Relaxed structures: Zr3TiAs4

Films of Zr3TiAs4 with (11-20) faces were cut to different thicknesses. Each has the bulk's composition, and bare surfaces. The in-plane lattice was held at the bulk's, and all atoms relaxed.

The (11-20) surface of Zr3TiAs4 (P3m1), 3.7 Å film, relaxed in r2SCAN:
16
Lattice="12.679 0 0 0 6.5591 0 0 0 14.8696" pbc="T T F"
As 1.72 1.965 6.169
As 8.249 2.407 6.218
As 5.002 5.245 6.168
As 11.153 5.686 6.218
Zr 6.613 0.55 7.167
Zr 0.109 3.829 7.167
Zr 3.361 0.325 7.435
Ti 9.701 0.763 7.435
Zr 3.361 3.605 7.435
Ti 9.701 4.042 7.435
Zr 0.109 0.549 7.703
Zr 6.613 3.829 7.702
As 5.002 1.965 8.701
As 11.153 2.407 8.652
As 1.72 5.245 8.701
As 8.249 5.687 8.651

The (11-20) surface of Zr3TiAs4 (P3m1), 3.7 Å film, relaxed in PBEsol:
16
Lattice="12.6065 0 0 0 6.4766 0 0 0 14.8696" pbc="T T F"
As 1.699 1.865 6.174
As 8.188 2.452 6.234
As 4.985 5.104 6.175
As 11.102 5.689 6.234
Zr 6.569 0.545 7.086
Zr 0.116 3.783 7.085
Zr 3.342 0.242 7.435
Ti 9.645 0.83 7.434
Zr 3.342 3.48 7.434
Ti 9.645 4.068 7.435
Zr 0.116 0.544 7.784
Zr 6.569 3.784 7.784
As 11.102 2.451 8.636
As 8.188 5.69 8.636
As 4.985 1.866 8.695
As 1.699 5.103 8.695

The (11-20) surface of Zr3TiAs4 (P3m1), 5.6 Å film, relaxed in r2SCAN:
24
Lattice="12.679 0 0 0 6.5591 0 0 0 16.7392" pbc="T T F"
As 4.979 5.437 6.266
As 11.158 5.535 6.333
As 1.73 1.35 6.406
As 8.255 2.972 6.466
Zr 6.518 0.958 6.718
Zr 0.052 3.436 6.673
Zr 3.423 3.375 6.741
Ti 9.782 0.988 6.919
Zr 3.412 0.095 8.37
Zr 0.088 0.166 8.37
As 4.972 2.157 8.37
As 11.239 2.284 8.37
Zr 6.559 4.204 8.37
Ti 9.763 4.271 8.37
As 1.719 4.542 8.37
As 8.176 6.329 8.37
Ti 9.782 0.988 9.82
Zr 6.518 0.958 10.021
Zr 3.423 3.375 9.998
Zr 0.052 3.436 10.067
As 1.73 1.35 10.334
As 8.255 2.972 10.273
As 11.158 5.535 10.406
As 4.979 5.437 10.473

The (11-20) surface of Zr3TiAs4 (P3m1), 5.6 Å film, relaxed in PBEsol:
24
Lattice="12.6065 0 0 0 6.4766 0 0 0 16.7392" pbc="T T F"
As 4.953 5.374 6.259
As 11.085 5.454 6.318
As 1.721 1.301 6.469
As 8.211 2.976 6.531
Zr 6.484 0.971 6.712
Zr 3.416 3.311 6.739
Zr 0.04 3.366 6.684
Ti 9.732 0.991 6.885
Zr 0.058 0.123 8.37
Zr 3.411 0.064 8.37
As 4.954 2.128 8.37
As 11.154 2.238 8.37
Zr 6.488 4.203 8.37
Ti 9.731 4.253 8.37
As 1.714 4.447 8.37
As 8.142 6.297 8.37
Ti 9.732 0.991 9.855
Zr 6.484 0.971 10.028
Zr 3.416 3.311 10.001
Zr 0.04 3.366 10.055
As 8.211 2.976 10.208
As 1.721 1.301 10.27
As 11.085 5.454 10.421
As 4.953 5.374 10.48

The (11-20) surface of Zr3TiAs4 (P3m1), 7.5 Å film, relaxed in r2SCAN:
32
Lattice="12.679 0 0 0 6.5591 0 0 0 18.6089" pbc="T T F"
As 4.991 5.45 6.172
As 11.151 5.518 6.255
As 1.732 1.404 6.382
As 8.263 2.936 6.451
Zr 6.512 0.969 6.812
Zr 3.462 3.378 6.801
Zr 12.668 3.403 6.814
Ti 9.798 0.973 6.968
Ti 9.766 4.31 8.146
Zr 0.089 0.104 8.178
Zr 3.424 0.06 8.155
Zr 6.55 4.29 8.168
As 1.743 4.471 8.434
As 4.976 2.177 8.509
As 8.21 6.437 8.481
As 11.161 2.219 8.556
As 8.21 3.158 10.128
As 4.976 5.456 10.1
As 11.161 5.498 10.053
As 1.743 1.192 10.175
Zr 6.55 1.011 10.441
Zr 0.089 3.384 10.43
Ti 9.766 1.031 10.463
Zr 3.424 3.339 10.453
Ti 9.798 4.253 11.641
Zr 3.462 0.098 11.807
Zr 12.668 0.123 11.795
Zr 6.512 4.248 11.797
As 1.732 4.684 12.227
As 8.263 6.216 12.158
As 4.991 2.171 12.437
As 11.151 2.238 12.354

The (11-20) surface of Zr3TiAs4 (P3m1), 7.5 Å film, relaxed in PBEsol:
32
Lattice="12.6065 0 0 0 6.4766 0 0 0 18.6089" pbc="T T F"
As 4.962 5.386 6.18
As 11.085 5.441 6.263
As 1.723 1.363 6.442
As 8.219 2.924 6.516
Zr 6.473 0.97 6.835
Zr 3.448 3.325 6.82
Zr 12.594 3.342 6.839
Ti 9.748 0.967 6.975
Zr 3.416 0.039 8.176
Zr 0.072 0.081 8.201
Zr 6.494 4.263 8.187
Ti 9.722 4.281 8.173
As 4.949 2.151 8.524
As 1.734 4.398 8.461
As 8.17 6.375 8.51
As 11.09 2.189 8.569
As 11.09 5.428 10.039
As 1.734 1.16 10.148
As 8.17 3.136 10.099
As 4.949 5.39 10.085
Zr 6.494 1.025 10.422
Ti 9.722 1.043 10.436
Zr 0.072 3.319 10.408
Zr 3.416 3.278 10.433
Ti 9.748 4.205 11.634
Zr 3.448 0.086 11.789
Zr 12.594 0.104 11.77
Zr 6.473 4.209 11.774
As 8.219 6.162 12.093
As 1.723 4.601 12.167
As 11.085 2.203 12.346
As 4.962 2.148 12.429

The (11-20) surface of Zr3TiAs4 (P3m1), 9.3 Å film, relaxed in r2SCAN:
40
Lattice="12.679 0 0 0 6.5591 0 0 0 20.4785" pbc="T T F"
As 4.998 5.439 6.203
As 11.148 5.516 6.279
As 1.715 1.338 6.38
As 8.252 2.995 6.439
Zr 6.582 0.942 6.741
Zr 0.034 3.414 6.745
Zr 3.399 3.384 6.724
Ti 9.741 0.967 6.878
Zr 3.423 0.08 8.187
Zr 6.561 4.279 8.232
Ti 9.772 4.278 8.188
Zr 0.062 0.094 8.258
As 4.988 2.181 8.337
As 11.166 2.208 8.405
As 1.745 4.49 8.413
As 8.233 6.425 8.478
As 1.755 1.115 10.239
Zr 6.501 1.099 10.239
Ti 9.811 1.138 10.239
Zr 0.034 3.331 10.239
Zr 3.474 3.278 10.239
As 8.242 3.274 10.239
As 4.974 5.47 10.239
As 11.106 5.483 10.239
As 8.233 6.425 12
As 4.988 2.181 12.141
As 11.166 2.208 12.073
As 1.745 4.49 12.065
Zr 0.062 0.094 12.221
Zr 6.561 4.279 12.247
Zr 3.423 0.08 12.292
Ti 9.772 4.278 12.29
Ti 9.741 0.967 13.6
Zr 6.582 0.942 13.738
Zr 0.034 3.414 13.734
Zr 3.399 3.384 13.754
As 8.252 2.995 14.039
As 1.715 1.338 14.098
As 11.148 5.516 14.199
As 4.998 5.439 14.275

The (11-20) surface of Zr3TiAs4 (P3m1), 9.3 Å film, relaxed in PBEsol:
40
Lattice="12.6065 0 0 0 6.4766 0 0 0 20.4785" pbc="T T F"
As 4.968 5.371 6.231
As 11.091 5.447 6.295
As 1.703 1.291 6.465
As 8.204 2.983 6.511
Zr 6.547 0.939 6.772
Zr 3.379 3.328 6.753
Zr 0.04 3.357 6.774
Ti 9.693 0.962 6.894
Zr 3.422 0.056 8.233
Ti 9.733 4.248 8.205
Zr 0.033 0.065 8.31
Zr 6.503 4.253 8.275
As 4.962 2.154 8.357
As 11.098 2.184 8.422
As 1.735 4.419 8.449
As 8.197 6.358 8.51
As 1.741 1.083 10.239
Zr 6.462 1.097 10.239
Ti 9.763 1.14 10.239
Zr 3.463 3.227 10.239
Zr 0.02 3.289 10.239
As 8.209 3.261 10.239
As 4.948 5.405 10.239
As 11.004 5.404 10.239
As 1.735 4.419 12.03
As 8.197 6.358 11.969
As 4.962 2.154 12.122
As 11.098 2.184 12.056
Zr 0.033 0.065 12.168
Zr 3.422 0.056 12.245
Zr 6.503 4.253 12.203
Ti 9.733 4.248 12.273
Ti 9.693 0.962 13.585
Zr 6.547 0.939 13.706
Zr 3.379 3.328 13.726
Zr 0.04 3.357 13.705
As 1.703 1.291 14.013
As 8.204 2.983 13.967
As 4.968 5.371 14.248
As 11.091 5.447 14.184
